Relaxed structures: MgGa2SnO6

In MgGa2SnO6, every Ga atom was replaced by Al, Sc or In. Each began in the structure of MgGa2SnO6, and the atoms and the lattice relaxed within its symmetry.

MgGa2SnO6 (P-3m1), relaxed in HSE06+D3 (VASP):
{"group": "P-3m1", "cell": {"a": 3.129, "c": 13.88}, "sites": [["Ga", "2d", "1/3", "2/3", 0.2047], ["Mg", "1a", 0, 0, 0], ["O", "2c", 0, 0, 0.2489], ["O", "2d", "1/3", "2/3", 0.0771], ["O", "2d", "1/3", "2/3", 0.4278], ["Sn", "1b", 0, 0, 0.5]]}

MgGa2SnO6 (P-3m1), relaxed in rev-vdW-DF2 (VASP):
{"group": "P-3m1", "cell": {"a": 3.168, "c": 13.679}, "sites": [["Ga", "2d", "1/3", "2/3", 0.2091], ["Mg", "1a", 0, 0, 0], ["O", "2c", 0, 0, 0.2546], ["O", "2d", "1/3", "2/3", 0.078], ["O", "2d", "1/3", "2/3", 0.4251], ["Sn", "1b", 0, 0, 0.5]]}

MgGa2SnO6 (P-3m1), relaxed in LDA (SIESTA) (doubtful: it relaxed to a cell whose proportions differ from the given one's by over 8%):
{"group": "P-3m1", "cell": {"a": 3.162, "c": 12.973}, "sites": [["Ga", "2d", "1/3", "2/3", 0.2173], ["Mg", "1a", 0, 0, 0], ["O", "2c", 0, 0, 0.2636], ["O", "2d", "1/3", "2/3", 0.0802], ["O", "2d", "1/3", "2/3", 0.4218], ["Sn", "1b", 0, 0, 0.5]]}

MgSc2SnO6 (P-3m1), relaxed in HSE06+D3 (VASP):
{"group": "P-3m1", "cell": {"a": 3.348, "c": 12.588}, "sites": [["Mg", "1a", 0, 0, 0], ["O", "2c", 0, 0, 0.2733], ["O", "2d", "1/3", "2/3", 0.0829], ["O", "2d", "1/3", "2/3", 0.431], ["Sc", "2d", "1/3", "2/3", 0.2322], ["Sn", "1b", 0, 0, 0.5]]}

MgSc2SnO6 (P-3m1), relaxed in rev-vdW-DF2 (VASP):
{"group": "P-3m1", "cell": {"a": 3.379, "c": 12.645}, "sites": [["Mg", "1a", 0, 0, 0], ["O", "2c", 0, 0, 0.272], ["O", "2d", "1/3", "2/3", 0.0824], ["O", "2d", "1/3", "2/3", 0.429], ["Sc", "2d", "1/3", "2/3", 0.2323], ["Sn", "1b", 0, 0, 0.5]]}

MgSc2SnO6 (P-3m1), relaxed in r2SCAN+D3(BJ) (VASP):
{"group": "P-3m1", "cell": {"a": 3.363, "c": 12.48}, "sites": [["Mg", "1a", 0, 0, 0], ["O", "2c", 0, 0, 0.275], ["O", "2d", "1/3", "2/3", 0.0826], ["O", "2d", "1/3", "2/3", 0.4303], ["Sc", "2d", "1/3", "2/3", 0.234], ["Sn", "1b", 0, 0, 0.5]]}

MgIn2SnO6 (P-3m1), relaxed in HSE06+D3 (VASP):
{"group": "P-3m1", "cell": {"a": 3.326, "c": 13.41}, "sites": [["In", "2d", "1/3", "2/3", 0.2244], ["Mg", "1a", 0, 0, 0], ["O", "2c", 0, 0, 0.279], ["O", "2d", "1/3", "2/3", 0.0763], ["O", "2d", "1/3", "2/3", 0.4334], ["Sn", "1b", 0, 0, 0.5]]}

MgIn2SnO6 (P-3m1), relaxed in rev-vdW-DF2 (VASP):
{"group": "P-3m1", "cell": {"a": 3.4, "c": 13.052}, "sites": [["In", "2d", "1/3", "2/3", 0.2317], ["Mg", "1a", 0, 0, 0], ["O", "2c", 0, 0, 0.2862], ["O", "2d", "1/3", "2/3", 0.0771], ["O", "2d", "1/3", "2/3", 0.432], ["Sn", "1b", 0, 0, 0.5]]}

MgIn2SnO6 (P-3m1), relaxed in LDA (SIESTA) (doubtful: it relaxed to a cell whose proportions differ from the given one's by over 8%):
{"group": "P-3m1", "cell": {"a": 3.434, "c": 12.306}, "sites": [["In", "2d", "1/3", "2/3", 0.2405], ["Mg", "1a", 0, 0, 0], ["O", "2c", 0, 0, 0.2946], ["O", "2d", "1/3", "2/3", 0.0782], ["O", "2d", "1/3", "2/3", 0.4327], ["Sn", "1b", 0, 0, 0.5]]}

MgIn2SnO6 (P-3m1), held on the lattice of MgGa2SnO6, relaxed in HSE06+D3 (VASP):
{"group": "P-3m1", "cell": {"a": 3.129, "c": 13.882}, "sites": [["In", "2d", "1/3", "2/3", 0.2164], ["Mg", "1a", 0, 0, 0], ["O", "2c", 0, 0, 0.2798], ["O", "2d", "1/3", "2/3", 0.0748], ["O", "2d", "1/3", "2/3", 0.4294], ["Sn", "1b", 0, 0, 0.5]]}

MgIn2SnO6 (P-3m1), held on the lattice of MgGa2SnO6, relaxed in rev-vdW-DF2 (VASP):
{"group": "P-3m1", "cell": {"a": 3.168, "c": 13.679}, "sites": [["In", "2d", "1/3", "2/3", 0.2198], ["Mg", "1a", 0, 0, 0], ["O", "2c", 0, 0, 0.2849], ["O", "2d", "1/3", "2/3", 0.0745], ["O", "2d", "1/3", "2/3", 0.4276], ["Sn", "1b", 0, 0, 0.5]]}

MgIn2SnO6 (P-3m1), held on the lattice of MgGa2SnO6, relaxed in r2SCAN+D3(BJ) (VASP):
{"group": "P-3m1", "cell": {"a": 3.143, "c": 13.491}, "sites": [["In", "2d", "1/3", "2/3", 0.221], ["Mg", "1a", 0, 0, 0], ["O", "2c", 0, 0, 0.2856], ["O", "2d", "1/3", "2/3", 0.075], ["O", "2d", "1/3", "2/3", 0.428], ["Sn", "1b", 0, 0, 0.5]]}
